Relaxed structures: Zr3CN

One point defect at a time was put into Zr3CN: C vacancy; Zr interstitial; O interstitial. The perfect cell has 30 atoms. Its lattice was held, and the atoms relaxed.

A neutral C vacancy in Zr3CN (R32), 30-atom cell, relaxed in PBEsol (Quantum ESPRESSO):
29
Lattice="-2.8268 4.8961 0 2.8268 4.8961 0 0 0 -15.7719" pbc="T T T"
Zr 1.012 4.9 -15.767
Zr -1.916 6.466 -15.767
Zr 0.904 8.219 -15.767
C 0 3.264 -14.538
N 0 0 -14.362
Zr -0.929 1.659 -13.144
Zr 1.854 3.262 -13.144
Zr -0.925 4.871 -13.144
N 0 6.528 -11.903
C 0 3.264 -11.743
Zr 0.91 4.955 -10.517
Zr -1.817 6.527 -10.517
Zr 0.908 8.103 -10.517
C 0 0 -9.185
N 0 6.528 -9.109
Zr -0.946 1.649 -7.929
Zr 1.871 3.252 -7.929
Zr -0.925 4.891 -7.929
N 0 3.264 -6.665
Zr 0.934 1.72 -5.24
Zr -1.804 3.228 -5.24
Zr 0.87 4.845 -5.24
C 0 6.528 -4.026
N 0 3.264 -3.874
Zr -0.931 4.921 -2.633
Zr 1.857 6.525 -2.633
Zr -0.926 8.138 -2.633
N 0 0 -1.401
C 0 6.528 -1.247

A neutral Zr interstitial in Zr3CN (R32), 30-atom cell, relaxed in PBEsol (Quantum ESPRESSO):
31
Lattice="-2.8268 4.8961 0 2.8268 4.8961 0 0 0 -15.7719" pbc="T T T"
C -0.105 3.186 -14.639
N 2.765 4.841 -14.444
Zr -1.009 7.946 -13.488
Zr -0.948 4.69 -13.15
Zr 1.915 6.465 -13.123
N -0.077 6.377 -12.139
C 0.423 3.288 -11.753
Zr -0.112 8.314 -11.062
Zr -1.8 6.284 -10.526
Zr 0.918 5.352 -10.449
Zr -0.946 3.335 -9.906
C -2.76 4.866 -9.202
N 0.075 6.772 -9.13
Zr 1.902 3.351 -7.877
Zr -0.852 1.605 -7.726
Zr -0.894 5.041 -7.685
N 0.016 3.314 -6.554
C -2.785 4.905 -6.399
Zr 0.918 1.723 -5.203
Zr -1.825 3.256 -5.211
Zr 0.942 4.827 -5.185
C -0.01 6.51 -3.997
N -0.028 3.257 -3.811
Zr -0.974 4.902 -2.633
Zr 1.819 6.519 -2.614
Zr -0.966 8.117 -2.63
N 2.756 4.866 -1.448
C -0.058 6.499 -1.261
Zr 0.826 1.509 -0.065
Zr 0.858 8.195 -0.083
Zr 0.923 4.872 -0.041

A neutral O interstitial in Zr3CN (R32), 30-atom cell, relaxed in PBEsol (Quantum ESPRESSO):
31
Lattice="-2.8268 4.8961 0 2.8268 4.8961 0 0 0 -15.7719" pbc="T T T"
O 0 0 -14.579
C 0 3.264 -14.627
Zr -0.9 1.64 -13.189
Zr 1.857 3.297 -13.189
Zr -0.957 4.856 -13.189
N 0 6.528 -12.013
N 0 0 -11.943
C 0 3.264 -11.819
Zr 0.972 4.969 -10.611
Zr -1.837 6.466 -10.611
Zr 0.865 8.15 -10.611
C 0 0 -9.245
N 0 6.528 -9.192
Zr -0.971 4.907 -7.945
Zr 1.889 6.498 -7.945
Zr -0.918 8.179 -7.945
N 0 3.264 -6.732
C 0 0 -6.532
Zr 0.908 1.692 -5.336
Zr -1.816 3.264 -5.336
Zr 0.908 4.837 -5.336
C 0 6.528 -4.095
N 0 3.264 -3.93
Zr -0.927 4.919 -2.715
Zr 1.857 6.53 -2.715
Zr -0.93 8.136 -2.715
N 0 0 -1.493
C 0 6.528 -1.312
Zr 0.906 1.593 -0.129
Zr -1.901 3.315 -0.129
Zr 0.994 4.885 -0.129
